Relaxed structures: La2BiO2

The amount of Hf in La2BiO2 was varied, by putting it in place of one Bi atom in cells of 45 and 25 atoms. In each cell the atoms and the lattice relaxed.

Hf substituting for Bi in La2BiO2 (I4/mmm), 11.1% Hf, relaxed in r2SCAN:
{"group": "I4/mmm", "cell": {"a": 12.276, "c": 14.403}, "sites": [["Bi", "8h", 0.1755, 0.1755, 0.5], ["Bi", "8i", 0, 0.2653, 0], ["Hf", "2a", 0, 0, 0], ["La", "4e", 0, 0, 0.348], ["La", "16m", 0.1651, 0.1651, 0.1745], ["La", "16n", 0, 0.3336, 0.3386], ["O", "4d", 0, 0.5, 0.25], ["O", "16k", 0.1635, 0.3365, 0.25], ["O", "16n", 0, 0.1674, 0.2618]]}

Hf substituting for Bi in La2BiO2 (I4/mmm), 11.1% Hf, relaxed in PBEsol:
{"group": "I4/mmm", "cell": {"a": 12.123, "c": 14.214}, "sites": [["Bi", "8h", 0.1755, 0.1755, 0.5], ["Bi", "8i", 0, 0.27, 0], ["Hf", "2a", 0, 0, 0], ["La", "4e", 0, 0, 0.3486], ["La", "16m", 0.1649, 0.1649, 0.1738], ["La", "16n", 0, 0.3345, 0.3397], ["O", "4d", 0, 0.5, 0.25], ["O", "16k", 0.1635, 0.3365, 0.25], ["O", "16n", 0, 0.1674, 0.2618]]}

Hf substituting for Bi in La2BiO2 (I4/mmm), 11.1% Hf, relaxed in r2SCAN+SOC:
{"group": "I4/mmm", "cell": {"a": 12.302, "c": 14.316}, "sites": [["Bi", "8h", 0.1736, 0.1736, 0.5], ["Bi", "8i", 0, 0.2654, 0], ["Hf", "2a", 0, 0, 0], ["La", "4e", 0, 0, 0.3479], ["La", "16m", 0.1651, 0.1651, 0.1739], ["La", "16n", 0, 0.3335, 0.3385], ["O", "4d", 0, 0.5, 0.25], ["O", "16k", 0.1635, 0.3365, 0.25], ["O", "16n", 0, 0.1675, 0.2614]]}

Hf substituting for Bi in La2BiO2 (I4/mmm), 11.1% Hf, relaxed in HSE06:
{"group": "I4/mmm", "cell": {"a": 12.246, "c": 14.427}, "sites": [["Bi", "8h", 0.1763, 0.1763, 0.5], ["Bi", "8i", 0, 0.2629, 0], ["Hf", "2a", 0, 0, 0], ["La", "4e", 0, 0, 0.3476], ["La", "16m", 0.1649, 0.1649, 0.1753], ["La", "16n", 0, 0.3335, 0.3378], ["O", "4d", 0, 0.5, 0.25], ["O", "16k", 0.1636, 0.3365, 0.25], ["O", "16n", 0, 0.1674, 0.262]]}

Hf substituting for Bi in La2BiO2 (I4/mmm), 20% Hf, relaxed in r2SCAN:
{"group": "I4/m", "cell": {"a": 9.24, "c": 14.639}, "sites": [["Bi", "8h", 0.1626, 0.695, 0], ["Hf", "2a", 0, 0, 0], ["La", "4e", 0, 0, 0.3405], ["La", "16i", 0.0953, 0.295, 0.1713], ["O", "4d", 0, 0.5, 0.25], ["O", "16i", 0.0996, 0.8038, 0.2602]]}

Hf substituting for Bi in La2BiO2 (I4/mmm), 20% Hf, relaxed in PBEsol:
{"group": "I4/m", "cell": {"a": 9.129, "c": 14.463}, "sites": [["Bi", "8h", 0.164, 0.6915, 0], ["Hf", "2a", 0, 0, 0], ["La", "4e", 0, 0, 0.3417], ["La", "16i", 0.0951, 0.2948, 0.1707], ["O", "4d", 0, 0.5, 0.25], ["O", "16i", 0.0998, 0.8037, 0.26]]}

Hf substituting for Bi in La2BiO2 (I4/mmm), 20% Hf, relaxed in r2SCAN+SOC:
{"group": "I4/m", "cell": {"a": 9.243, "c": 14.628}, "sites": [["Bi", "8h", 0.1628, 0.6954, 0], ["Hf", "2a", 0, 0, 0], ["La", "4e", 0, 0, 0.3407], ["La", "16i", 0.095, 0.2946, 0.1714], ["O", "4d", 0, 0.5, 0.25], ["O", "16i", 0.0997, 0.8038, 0.2605]]}

Hf substituting for Bi in La2BiO2 (I4/mmm), 20% Hf, relaxed in HSE06:
{"group": "I4/m", "cell": {"a": 9.229, "c": 14.632}, "sites": [["Bi", "8h", 0.1618, 0.6971, 0], ["Hf", "2a", 0, 0, 0], ["La", "4e", 0, 0, 0.34], ["La", "16i", 0.0949, 0.2944, 0.172], ["O", "4d", 0, 0.5, 0.25], ["O", "16i", 0.0997, 0.804, 0.2605]]}
